Relaxed structures: SrLaBiZrO6

In SrLaBiZrO6, every Sr atom was replaced by Ca, Ba or Pb. Each began in the structure of SrLaBiZrO6, and the atoms and the lattice relaxed within its symmetry.

SrLaBiZrO6 (R3), relaxed in HSE06 (VASP):
{"group": "R3", "cell": {"a": 6.048, "c": 15.14}, "sites": [["Bi", "3a", 0, 0, 0.2832], ["La", "3a", 0, 0, 0.7728], ["O", "9b", 0.002, 0.4012, 0.2154], ["O", "9b", 0.0083, 0.7445, 0.3863], ["Sr", "3a", 0, 0, 0.9981], ["Zr", "3a", 0, 0, 0.4928]]}

SrLaBiZrO6 (R3), relaxed in vdW-DF2 (VASP):
{"group": "R3", "cell": {"a": 6.168, "c": 15.615}, "sites": [["Bi", "3a", 0, 0, 0.281], ["La", "3a", 0, 0, 0.772], ["O", "9b", 0.0043, 0.3949, 0.2153], ["O", "9b", 0.0045, 0.7382, 0.388], ["Sr", "3a", 0, 0, 0.9969], ["Zr", "3a", 0, 0, 0.4921]]}

SrLaBiZrO6 (R3), relaxed in BLYP (Quantum ESPRESSO):
{"group": "R3", "cell": {"a": 6.139, "c": 15.745}, "sites": [["Bi", "3a", 0, 0, 0.2858], ["La", "3a", 0, 0, 0.7743], ["O", "9b", 0.0039, 0.4001, 0.214], ["O", "9b", 0.0054, 0.7387, 0.3872], ["Sr", "3a", 0, 0, 0.9954], ["Zr", "3a", 0, 0, 0.4927]]}

CaLaBiZrO6 (R3), relaxed in PBEsol (VASP):
{"group": "R3", "cell": {"a": 5.914, "c": 14.663}, "sites": [["Bi", "3a", 0, 0, 0.7235], ["Ca", "3a", 0, 0, 0.0072], ["La", "3a", 0, 0, 0.2346], ["O", "9b", 0.0052, 0.404, 0.7802], ["O", "9b", 0.0201, 0.7421, 0.6118], ["Zr", "3a", 0, 0, 0.5069]]}

CaLaBiZrO6 (R3), relaxed in r2SCAN (VASP):
{"group": "R3", "cell": {"a": 5.956, "c": 14.734}, "sites": [["Bi", "3a", 0, 0, 0.2778], ["Ca", "3a", 0, 0, 0.9923], ["La", "3a", 0, 0, 0.7649], ["O", "9b", 0.0726, 0.3368, 0.5535], ["O", "9b", 0.0771, 0.6868, 0.0542], ["Zr", "3a", 0, 0, 0.4937]]}

CaLaBiZrO6 (R3), relaxed in BLYP (Quantum ESPRESSO):
{"group": "R3", "cell": {"a": 6.028, "c": 15.363}, "sites": [["Bi", "3a", 0, 0, 0.2826], ["Ca", "3a", 0, 0, 0.9903], ["La", "3a", 0, 0, 0.7689], ["O", "9b", 0.0721, 0.3354, 0.5511], ["O", "9b", 0.0741, 0.6879, 0.0545], ["Zr", "3a", 0, 0, 0.4934]]}

BaLaBiZrO6 (R3), relaxed in PBEsol (VASP):
{"group": "R3", "cell": {"a": 6.109, "c": 15.165}, "sites": [["Ba", "3a", 0, 0, 0.9891], ["Bi", "3a", 0, 0, 0.7209], ["La", "3a", 0, 0, 0.2225], ["O", "9b", 0.0558, 0.3401, 0.1206], ["O", "9b", 0.0991, 0.7057, 0.2814], ["Zr", "3a", 0, 0, 0.5095]]}

BaLaBiZrO6 (R3), relaxed in r2SCAN (VASP):
{"group": "R3", "cell": {"a": 6.162, "c": 15.232}, "sites": [["Ba", "3a", 0, 0, 0.9885], ["Bi", "3a", 0, 0, 0.7192], ["La", "3a", 0, 0, 0.2229], ["O", "9b", 0.0612, 0.341, 0.1206], ["O", "9b", 0.1017, 0.7068, 0.2824], ["Zr", "3a", 0, 0, 0.5086]]}

BaLaBiZrO6 (R3), relaxed in BLYP (Quantum ESPRESSO):
{"group": "R3", "cell": {"a": 6.246, "c": 16.049}, "sites": [["Ba", "3a", 0, 0, 0.0063], ["Bi", "3a", 0, 0, 0.287], ["La", "3a", 0, 0, 0.7804], ["O", "9b", 0.0109, 0.3953, 0.21], ["O", "9b", 0.0392, 0.7641, 0.3857], ["Zr", "3a", 0, 0, 0.4911]]}

PbLaBiZrO6 (R3), relaxed in PBEsol (VASP):
{"group": "R3", "cell": {"a": 6.073, "c": 14.703}, "sites": [["Bi", "3a", 0, 0, 0.276], ["La", "3a", 0, 0, 0.7702], ["O", "9b", 0.0002, 0.3997, 0.2178], ["O", "9b", 0.0218, 0.7565, 0.3855], ["Pb", "3a", 0, 0, 0.0029], ["Zr", "3a", 0, 0, 0.4927]]}

PbLaBiZrO6 (R3), relaxed in r2SCAN (VASP):
{"group": "R3", "cell": {"a": 6.121, "c": 14.723}, "sites": [["Bi", "3a", 0, 0, 0.2773], ["La", "3a", 0, 0, 0.7687], ["O", "9b", 0.0004, 0.4069, 0.2188], ["O", "9b", 0.0231, 0.7594, 0.3845], ["Pb", "3a", 0, 0, 0.0024], ["Zr", "3a", 0, 0, 0.4936]]}

PbLaBiZrO6 (R3), relaxed in vdW-DF2 (VASP):
{"group": "R3", "cell": {"a": 6.213, "c": 15.636}, "sites": [["Bi", "3a", 0, 0, 0.72], ["La", "3a", 0, 0, 0.2254], ["O", "9b", 0.0588, 0.3407, 0.1195], ["O", "9b", 0.0817, 0.6829, 0.2794], ["Pb", "3a", 0, 0, 0.9978], ["Zr", "3a", 0, 0, 0.5083]]}

PbLaBiZrO6 (R3), relaxed in BLYP (Quantum ESPRESSO):
{"group": "R3", "cell": {"a": 6.176, "c": 15.79}, "sites": [["Bi", "3a", 0, 0, 0.7147], ["La", "3a", 0, 0, 0.2236], ["O", "9b", 0.0648, 0.3399, 0.1205], ["O", "9b", 0.0813, 0.6825, 0.2797], ["Pb", "3a", 0, 0, 0.0014], ["Zr", "3a", 0, 0, 0.5077]]}

CaLaBiZrO6 (R3), held on the lattice of SrLaBiZrO6, relaxed in HSE06 (VASP):
{"group": "R3", "cell": {"a": 6.049, "c": 15.141}, "sites": [["Bi", "3a", 0, 0, 0.7135], ["Ca", "3a", 0, 0, 0.0096], ["La", "3a", 0, 0, 0.229], ["O", "9b", 0.0031, 0.4186, 0.7831], ["O", "9b", 0.0168, 0.7445, 0.6137], ["Zr", "3a", 0, 0, 0.5055]]}

CaLaBiZrO6 (R3), held on the lattice of SrLaBiZrO6, relaxed in PBEsol (VASP):
{"group": "R3", "cell": {"a": 6.022, "c": 14.961}, "sites": [["Bi", "3a", 0, 0, 0.2821], ["Ca", "3a", 0, 0, 0.9916], ["La", "3a", 0, 0, 0.769], ["O", "9b", 0.0752, 0.6833, 0.0539], ["O", "9b", 0.0774, 0.3374, 0.5512], ["Zr", "3a", 0, 0, 0.4938]]}

CaLaBiZrO6 (R3), held on the lattice of SrLaBiZrO6, relaxed in r2SCAN (VASP):
{"group": "R3", "cell": {"a": 6.069, "c": 15.011}, "sites": [["Bi", "3a", 0, 0, 0.7165], ["Ca", "3a", 0, 0, 0.0088], ["La", "3a", 0, 0, 0.2314], ["O", "9b", 0.003, 0.4149, 0.7819], ["O", "9b", 0.0175, 0.7443, 0.6134], ["Zr", "3a", 0, 0, 0.5054]]}

CaLaBiZrO6 (R3), held on the lattice of SrLaBiZrO6, relaxed in BLYP (Quantum ESPRESSO):
{"group": "R3", "cell": {"a": 6.139, "c": 15.744}, "sites": [["Bi", "3a", 0, 0, 0.2896], ["Ca", "3a", 0, 0, 0.9887], ["La", "3a", 0, 0, 0.7728], ["O", "9b", 0.0745, 0.6861, 0.0533], ["O", "9b", 0.085, 0.3353, 0.5487], ["Zr", "3a", 0, 0, 0.4947]]}
